Relaxed structures: Hf2ZrC3

Films of Hf2ZrC3 with (001) faces were cut to different thicknesses. Each has the bulk's composition, and bare surfaces. Indices refer to the conventional cell of the ordered crystal (Immm). On the cubic axes of the simpler crystal in which Zr and Hf aren't told apart, (001) is of the type {110}. The in-plane lattice was held at the bulk's, and all atoms relaxed.

The (001) surface of Hf2ZrC3 (Immm), 4.9 Å film, relaxed in PBEsol (GPAW):
6
Lattice="4.6319 0 0 0 3.2765 0 0 0 16.3095" pbc="T T F"
Hf 0 0 6.633
C 2.316 0 6.558
C 0 1.638 8.155
Zr 2.316 1.638 8.155
Hf 0 0 9.677
C 2.316 0 9.751

The (001) surface of Hf2ZrC3 (Immm), 9.8 Å film, relaxed in PBEsol (GPAW):
12
Lattice="4.6319 0 0 0 3.2765 0 0 0 21.2181" pbc="T T F"
C 2.316 0 6.577
Hf 0 0 6.666
C 0 1.638 8.084
Zr 2.316 1.638 8.112
Hf 0 0 9.835
C 2.316 0 9.825
C 0 1.638 11.393
Hf 2.316 1.638 11.383
Zr 0 0 13.106
C 2.316 0 13.134
C 0 1.638 14.641
Hf 2.316 1.638 14.552

The (001) surface of Hf2ZrC3 (Immm), 14.7 Å film, relaxed in PBEsol (GPAW):
18
Lattice="4.6319 0 0 0 3.2765 0 0 0 26.1266" pbc="T T F"
C 2.316 0 6.554
Hf 0 0 6.653
C 0 1.638 8.077
Zr 2.316 1.638 8.129
Hf 0 0 9.831
C 2.316 0 9.793
C 0 1.638 11.399
Hf 2.316 1.638 11.431
Zr 0 0 13.063
C 2.316 0 13.063
C 0 1.638 14.728
Hf 2.316 1.638 14.696
Hf 0 0 16.295
C 2.316 0 16.333
C 0 1.638 18.049
Zr 2.316 1.638 17.998
Hf 0 0 19.473
C 2.316 0 19.572

The (001) surface of Hf2ZrC3 (Immm), 19.6 Å film, relaxed in PBEsol (GPAW):
24
Lattice="4.6319 0 0 0 3.2765 0 0 0 31.0352" pbc="T T F"
C 2.316 0 6.56
Hf 0 0 6.655
C 0 1.638 8.078
Zr 2.316 1.638 8.122
Hf 0 0 9.831
C 2.316 0 9.798
C 0 1.638 11.395
Hf 2.316 1.638 11.428
Zr 0 0 13.076
C 2.316 0 13.062
C 0 1.638 14.707
Hf 2.316 1.638 14.697
Hf 0 0 16.338
C 2.316 0 16.328
C 0 1.638 17.973
Zr 2.316 1.638 17.959
Hf 0 0 19.607
C 2.316 0 19.64
C 0 1.638 21.237
Hf 2.316 1.638 21.205
Zr 0 0 22.913
C 2.316 0 22.957
Hf 2.316 1.638 24.381
C 0 1.638 24.476
